Computed properties of KAuS2O8 (P-1)

This crystal was modelled from RbAuS2O8 (P-1) by replacing Rb by K.

The geometry is from HSE06 (VASP, 520 eV cutoff) under symmetry constraints. Single-point runs followed with G0W0@HSE06 (VASP). Values from r2SCAN (VASP) follow a separate relaxation.

Computing times, on virtual CPUs of a shared Intel Xeon server
Method | k-points | One run
HSE06 (VASP) | 4×3×2 | 9.1 min on 16 CPUs
r2SCAN (VASP) | 7×6×3 | 5.5 min on 2 CPUs
G0W0@HSE06 (VASP) | 2×2×1 | 4 min on 16 CPUs
evGW0@PBEsol (VASP) | 2×2×1 | 8.9 min on 4 CPUs
G0W0+BSE (VASP) | 6×5×3 | 23 min on 16 CPUs
One run is the wall time to compute the 12-atom cell from scratch, at fixed geometry with those k-points, plus any analysis of its bands, orbitals and charges, which differs between methods. Semilocal runs correct the energies, forces and stresses of HSE06 (VASP) for a coarse k-mesh, and a single run's time leaves them out. The time of a method with +BSE in its name includes its semilocal bands and screening, but not the run whose gap it borrows.

The G0W0@HSE06 gap is rough, as its basis and k-mesh aren't fully converged. The formation energy's elemental references include the S8 molecule. The HSE06 k-mesh is coarse, which can put its gap about 0.05 eV off.

The crystal is triclinic (P-1). Its primitive cell in fractional coordinates:
a, b, c = 4.331, 5.227, 8.976 Å; α, β, γ = 71.54°, 83.31°, 69.22°
O 0.1912 0.7095 0.5907
O 0.8088 0.2905 0.4093
O 0.2601 0.6063 0.308
O 0.7399 0.3937 0.692
O 0.2944 0.4196 0.8667
O 0.7056 0.5804 0.1333
O 0.552 0.1554 0.2476
O 0.448 0.8446 0.7524
S 0.4113 0.5967 0.7332
S 0.5887 0.4033 0.2668
K 0 0 0
Au 0 0.5 0.5

Property | HSE06 | G0W0@HSE06 | r2SCAN
Band gap (eV) | 3.59 | 5.48 | 2.11
Formation energy (eV/atom) | −1.305 | n/a | −1.363
Volume per atom (Å³) | 15.02 | n/a | 13.97
Harmonic-mean hole mass (m_e) | n/a | n/a | 2.58

In HSE06 the gap is indirect; the conduction edge is mainly Au d and O p. The self-consistent evGW0@PBEsol in the program VASP gives a band gap of 5.05 eV. The machine-learned potential MACE-MPA-0 disagrees on the volume per atom, giving 16.10 Å³. Excitons were added by the Bethe-Salpeter equation (G0W0+BSE, in VASP), on r2SCAN bands moved rigidly to the gap of G0W0@HSE06. In tests, such excitons' binding energies lay 10 to 90% above those of published calculations. The ions are held still. In a polar crystal their screening weakens the real binding, at times severalfold if it is well under 1 eV. The equation's k-mesh and limited bands can put its refractive index 5% off, or 10% near the absorption edge. Too narrow a borrowed gap puts the excitons too low by as much, and an index too high. In G0W0+BSE, the lowest direct exciton's binding energy is 2.63 eV, the lowest bright exciton's energy is 4.61 eV and the mean refractive index at 589 nm is 1.74. The binding energy counts from the smallest direct gap, and that exciton is dark or weak.

A sample of this composition has been made, with a cell that fits C2/c (Wickleder et al., 2001).

At 0 K, the machine-learned potential MACE-MPA-0 finds no imaginary vibration in a supercell of 48 atoms.